HoRhNi2Ge2 (Cmmm)

The starting structure is that of ErRh3Si2 (Imma), with Er replaced by Ho, the Rh on one of its sites replaced by Ni, and Si replaced by Ge.

VASP relaxed the atoms and the lattice in PBE, with PBE PAW potentials (Ni_pv, Ge_d, Rh_pv, Ho_3), a 520 eV cutoff, Gaussian smearing of 0.1 eV and 6×6×6 k-points along the computed cell's own vectors. The spins are collinear and spin–orbit coupling is left out, so no moment has an orbital part. An atom's moment is the part within a sphere round it, so the atoms' moments needn't add up to the cell's.

Computing times, on virtual CPUs of a shared Intel Xeon server
Method | k-points | Work | Runs | Total CPU time
PBE (VASP) | 6×6×6 | 1 cell of 12 atoms, relaxed | 6 | 8 h
A total includes any relaxation, mostly from another method's geometry, and further runs for band edges, spin states, other properties or references, whose cells and meshes can differ.

The 4f electrons of Ho are frozen in the core, as in Ho³⁺, so no computed moment includes theirs. By Hund's rules the free ion has 10 μB, from spin and orbit together, and a crystal's field can lower that. The PBE formation energy is against the pure elements, each relaxed by the same method, and has no fitted corrections. In a test on known compounds, such values lay typically 0.05 eV per atom from measured enthalpies, and over 0.18 in one case of ten. It doesn't show whether the crystal is stable against other compounds.

The crystal is orthorhombic (Cmmm). Its 12-atom cell in extended XYZ format, in Å:
12
Lattice="-3.7784 4.7096 2.6254 3.7784 -4.7096 2.6254 3.7784 4.7096 -2.6254" pbc="T T T"
Ni 1.889 0 2.625
Ni 1.889 4.71 0
Ni 5.668 0 0
Ni 1.889 0 0
Ge 3.778 0.691 1.313
Ge 3.778 4.018 1.313
Ge 0 4.018 1.313
Ge 0 0.691 1.313
Rh 1.889 2.355 1.313
Rh -1.889 2.355 1.313
Ho 3.778 2.355 -1.313
Ho 3.778 -2.355 1.313

Spin moments in μB, without the 4f electrons of Ho, in the same order of atoms:
PBE: 0.00 0.00 0.00 0.00 0.00 0.00 0.00 0.00 0.00 0.00 0.00 0.00

Net spin moment of the 12-atom cell, without the 4f electrons of Ho: PBE gives 0.00 μB
Formation energy: PBE gives −0.623 eV/atom
Volume: PBE gives 15.57 Å³ per atom

In PBE the state given has no atom with a moment of 0.1 μB or more, and no gap or one of under 0.1 eV. Its spins started with sizes of 1.5 μB on Ni. The crystal was first relaxed from a start with parallel spins, and two other patterns of signs were then tried at that geometry. Both ended with much the same moments as the first. An order that wasn't tried may lie lower. The relaxation kept the symmetry of the atoms and their starting spins. Any distortions of under 0.02 Å were then averaged out. The crystal started in the space group Imma and ended in Cmmm.